Relaxed structures: V2CdBr6

In V2CdBr6, a fraction x of the V atoms was replaced by Ta. Every composition used one cell of 9 atoms with 2 of these sites, and the atoms and the lattice relaxed.

V2CdBr6 (C2/m), spin-polarized, relaxed in r2SCAN+D3(BJ) (VASP):
{"group": "C2/m", "cell": {"a": 14.118, "b": 3.857, "c": 9.139, "beta": 104.27}, "sites": [["Br", "4i", 0.0364, 0, 0.3137], ["Br", "4i", 0.1444, 0.5, 0.0404], ["Br", "4i", 0.1998, 0.5, 0.6332], ["Cd", "2a", 0, 0, 0], ["V", "4i", 0.168, 0.5, 0.3361]]}

V2CdBr6 (C2/m), spin-polarized, relaxed in rev-vdW-DF2 (VASP):
{"group": "C2/m", "cell": {"a": 14.035, "b": 3.858, "c": 9.115, "beta": 103.44}, "sites": [["Br", "4i", 0.0377, 0, 0.3167], ["Br", "4i", 0.1468, 0.5, 0.0437], ["Br", "4i", 0.2, 0.5, 0.6329], ["Cd", "2a", 0, 0, 0], ["V", "4i", 0.1681, 0.5, 0.337]]}

TaVCdBr6 (Cm), spin-polarized, unstable to distortion according to a learned potential, relaxed in rev-vdW-DF2 (VASP):
{"group": "Cm", "cell": {"a": 14.644, "b": 3.579, "c": 8.998, "beta": 108.22}, "sites": [["Br", "2a", 0.0504, 0, 0.3242], ["Br", "2a", 0.1504, 0.5, 0.0525], ["Br", "2a", 0.1767, 0.5, 0.6505], ["Br", "2a", 0.3147, 0, 0.3433], ["Br", "2a", 0.3497, 0, 0.9414], ["Br", "2a", 0.4526, 0.5, 0.6748], ["Cd", "2a", 0.0033, 0, 0.0063], ["Ta", "2a", 0.3003, 0, 0.6176], ["V", "2a", 0.2018, 0.5, 0.3893]]}

Ta2CdBr6 (C2/m), relaxed in rev-vdW-DF2 (VASP):
{"group": "C2/m", "cell": {"a": 15.191, "b": 3.527, "c": 9.0, "beta": 106.44}, "sites": [["Br", "4i", 0.0527, 0, 0.3329], ["Br", "4i", 0.1567, 0.5, 0.0663], ["Br", "4i", 0.1778, 0.5, 0.6581], ["Cd", "2a", 0, 0, 0], ["Ta", "4i", 0.2009, 0.5, 0.3833]]}
